Mg2Cd4AlGa (C2/m)

Mg2Cd4AlGa was built from Mg3Ga (Cmcm) by replacing 66.7% of the Mg by Cd in an ordered pattern, then making a 2 + 2 superlattice of Ga and Al (001) planes (on the ordered crystal's own axes).

How was it computed?
Structure relaxed by PBEsol in the program VASP. Relaxed separately: the machine-learned potential PET-OMAD-S.

Computing times, on virtual CPUs of a shared AMD EPYC server
Method | k-points | One run
PBEsol (VASP) | 10×10×2 | 4.5 min on 4 CPUs
r2SCAN (VASP) | 10×10×2 | 4.1 min on 8 CPUs
PET-OMAD-S | n/a | under 1 s on 1 CPU
One run is the wall time to compute the 16-atom cell from scratch, at fixed geometry with those k-points, plus any analysis of its bands, orbitals and charges, which differs between methods.

The density of states is a broadened average over interpolated bands, and can be 20% or more from the value at the Fermi level itself. A review of the runs doubts the density of states from PBEsol (VASP) and r2SCAN (VASP), as the k-mesh, or the interpolation on it, may be too coarse.

Where are the atoms?
The crystal is monoclinic (C2/m). Its primitive cell in extended XYZ format, in Å:
16
Lattice="0.8759 -3.1028 0 -5.7079 0.0637 -0.0018 -0.0056 -0.0016 -18.1865" pbc="T T T"
Mg -4.507 -2.947 -15.908
Mg -4.494 -2.944 -6.826
Mg -0.334 -0.094 -11.373
Mg -0.34 -0.096 -2.269
Cd -0.923 -1.936 -17.95
Cd -0.931 -1.938 -8.869
Cd -3.917 -1.106 -9.331
Cd -3.904 -1.102 -0.226
Cd -3.91 -1.104 -13.42
Cd -3.914 -1.105 -4.305
Cd -0.931 -1.938 -13.861
Cd -0.921 -1.935 -4.79
Al -2.547 -0.719 -15.91
Al -2.294 -2.323 -11.371
Ga -2.559 -0.722 -6.822
Ga -2.276 -2.318 -2.273

What is known of its stability?
At 0 K, PET-OMAD-S finds it unstable, with imaginary vibration in a supercell of 32 atoms (down to 43i cm⁻¹).

What does the calculation predict?
Property | PBEsol | PET-OMAD-S
Formation energy (eV/atom) | −0.018 | −0.029
Volume per atom (Å³) | 20.07 | 20.08
Bulk modulus (GPa) | n/a | 53
Density of states within 0.4 eV of E_F (states/eV per atom) | 0.29 | n/a

It has no band gap in PBEsol.